TiSn3S8 (R-3m)

The starting structure is that of SnS2 (Fd-3m), with 1/4 of the Sn replaced by Ti in one ordered arrangement.

PBEsol: plane-wave DFT (GPAW), gave the structure
HSE06: hybrid DFT (VASP), at the PBEsol geometry
PET-MAD-S 1.6: machine-learned potential, relaxed for itself
r2SCAN: meta-GGA DFT (VASP), at the PBEsol geometry

Computing times, on virtual CPUs of a shared server
Method | k-points | One run
PBEsol (GPAW) | 5×5×5 | 3.3 min on 2 CPUs
r2SCAN (VASP) | 5×5×5 | not given
HSE06 (VASP) | 3×3×3 | not given
PET-MAD-S 1.6 | n/a | under 1 s on 1 CPU
One run is the wall time to compute the 12-atom cell from scratch, at fixed geometry with those k-points, plus any analysis of its bands, orbitals and charges, which differs between methods.

The formation energy's elemental references include the S8 molecule. In PBEsol, the valence edge lies off the points of symmetry and was only roughly located, which at times puts the hole mass 10% or more off.

Property | Method and value
Band gap (eV) | PBEsol gives 0.45, HSE06 gives 1.29, r2SCAN gives 0.78
Formation energy (eV/atom) | PBEsol gives −0.623, PET-MAD-S 1.6 gives −0.753
Volume per atom (Å³) | PBEsol gives 22.16, PET-MAD-S 1.6 gives 22.87
Bulk modulus (GPa) | PET-MAD-S 1.6 gives 47
Harmonic-mean electron mass (m_e) | PBEsol gives 0.573, r2SCAN gives 0.533
Harmonic-mean hole mass (m_e) | PBEsol gives 0.80, r2SCAN gives 0.85

In PBEsol the gap is nearly direct; the valence edge is mainly S p; the conduction edge is mainly S p, Sn s and Ti d.

At 0 K, PBEsol finds it unstable, with imaginary vibration at the zone centre (down to 55i cm⁻¹).

The crystal is trigonal (R-3m). Its primitive cell in extended XYZ format, in Å:
12
Lattice="3.657 5.7407 2.1114 0 5.7407 -4.2228 -3.657 5.7407 2.1114" pbc="T T T"
S 0 12.936 0
S 0 9.972 2.036
S 1.764 9.972 -1.018
S -1.764 9.972 -1.018
S 0 4.286 0
S 0 7.25 -2.036
S -1.764 7.25 1.018
S 1.764 7.25 1.018
Ti 0 8.611 0
Sn 0 5.741 2.111
Sn 1.829 5.741 -1.056
Sn -1.829 5.741 -1.056

Ti has 6 S at 2.45 Å; Sn has 6 S at 2.56 to 2.57 Å.